Relaxed structures: LaSe

In LaSe, one Se atom in 16 was replaced by P, S or I. All runs used one cell of 32 atoms, in which the atoms and the lattice relaxed.

P substituting for Se in LaSe (Fm-3m), 1 in 16, relaxed in PBE (VASP):
{"group": "Im-3m", "cell": {"a": 12.203}, "sites": [["La", "8c", 0.25, 0.25, 0.25], ["La", "12d", 0, 0.25, 0.5], ["La", "12e", 0, 0, 0.2423], ["P", "2a", 0, 0, 0], ["Se", "6b", 0, 0, 0.5], ["Se", "24h", 0, 0.2502, 0.2502]]}

S substituting for Se in LaSe (Fm-3m), 1 in 16, relaxed in PBE (VASP):
{"group": "Im-3m", "cell": {"a": 12.182}, "sites": [["La", "8c", 0.25, 0.25, 0.25], ["La", "12d", 0, 0.25, 0.5], ["La", "12e", 0, 0, 0.2436], ["S", "2a", 0, 0, 0], ["Se", "6b", 0, 0, 0.5], ["Se", "24h", 0, 0.2499, 0.2499]]}

I substituting for Se in LaSe (Fm-3m), 1 in 16, relaxed in PBE (VASP):
{"group": "Im-3m", "cell": {"a": 12.255}, "sites": [["I", "2a", 0, 0, 0], ["La", "8c", 0.25, 0.25, 0.25], ["La", "12d", 0, 0.25, 0.5], ["La", "12e", 0, 0, 0.2605], ["Se", "6b", 0, 0, 0.5], ["Se", "24h", 0, 0.2501, 0.2501]]}
